Trigonal B6P2AsSb3 from first principles

B6P2AsSb3 was derived from Ga6P2AsSb3 (P3m1; itself made from GaP by substitution) by replacing Ga by B.

Method
Our DFT code relaxed the cell in r2SCAN, with our DFT code's soft PAW datasets, plane waves to 500 eV, Gaussian smearing of 0.02 eV. That geometry also served for the hybrid HSE06 (our DFT code).

Computing times, on virtual CPUs of a shared AMD EPYC server
Method | k-points | One run
r2SCAN (our DFT code) | 8×8×2 | 46 s on 1 CPU
r2SCAN+rVV10 (our DFT code) | 8×8×2 | 26 s on 1 CPU
TASK (VASP) | 8×8×2 | not given
r2SCAN0 (VASP) | 4×4×1 | not given
HSE06 (our DFT code) | 4×4×1 | 48 s on 1 CPU
HSE06 (VASP) | 4×4×1 | not given
One run is the wall time to compute the 12-atom cell from scratch, at fixed geometry with those k-points, plus any analysis of its bands, orbitals and charges, which differs between methods. Semilocal runs correct the energies, forces and stresses of HSE06 (our DFT code) and HSE06 (VASP) for a coarse k-mesh, and a single run's time leaves them out.

Spin-orbit coupling is left out of the properties listed below, though the crystal holds Sb. The formation energy's elemental references include orthorhombic P. For the thermal conductivity, force constants were fitted to randomly displaced supercells, with k-meshes of their own, for the phonons' Boltzmann equation with three-phonon, four-phonon and isotope scattering. The crystal is perfect, ordered and at its 0 K volume, and conduction and scattering by electrons are left out. With r2SCAN or PBEsol, half of about 90 measured crystals came within a fifth and nine in ten within a factor of 2, not counting the softest and most anharmonic, for which no value is given. Where a gap was too narrow for Born charges, long-range dipole forces are left out, which in tests changed a value by up to about 10%. A random alloy can conduct several times less than an ordered one, and tens of times less if its masses differ widely. A learned potential lacks long-range dipole forces, and is typically 10 to 25% from DFT. The HSE06 k-mesh is coarse, which can put its gap about 0.1 eV off.

Properties
Method | Band gap (eV) | Formation energy (eV/atom) | Volume per atom (Å³) | Mean lattice thermal conductivity at 300 K (W/(m K))
r2SCAN | 0.34 | 0.114 | 15.20 | 113.1
HSE06 | 0.85 | n/a | n/a | n/a

In r2SCAN the gap is indirect; the valence edge is mainly B p and Sb p; the conduction edge is mainly B s, B p and P p. r2SCAN0 typically makes a semiconductor's gap 0.7 eV too wide. The hybrid r2SCAN0 in the program VASP disagrees on the band gap, giving 1.65 eV. PBEsol in our DFT code disagrees on the band gap, giving 0.07 eV.

Stability
At 0 K, r2SCAN finds no imaginary vibration at the zone centre. In r2SCAN it is unstable against its elements.

Structure
data_B6P2AsSb3
_symmetry_space_group_name_H-M 'P3m1'
_symmetry_Int_Tables_number 156
_cell_length_a 3.504
_cell_length_b 3.504
_cell_length_c 17.152
_cell_angle_alpha 90
_cell_angle_beta 90
_cell_angle_gamma 120
loop_
_atom_site_label
_atom_site_fract_x
_atom_site_fract_y
_atom_site_fract_z
P1 0 0 0.6255
P2 0.3333 0.6667 0.7763
B1 0 0 0.9932
B2 0.3333 0.6667 0.1727
B3 0.6667 0.3333 0.3523
B4 0 0 0.5116
B5 0.3333 0.6667 0.6618
B6 0.6667 0.3333 0.8114
As1 0.6667 0.3333 0.4718
Sb1 0 0 0.1246
Sb2 0.3333 0.6667 0.3039
Sb3 0.6667 0.3333 0.9451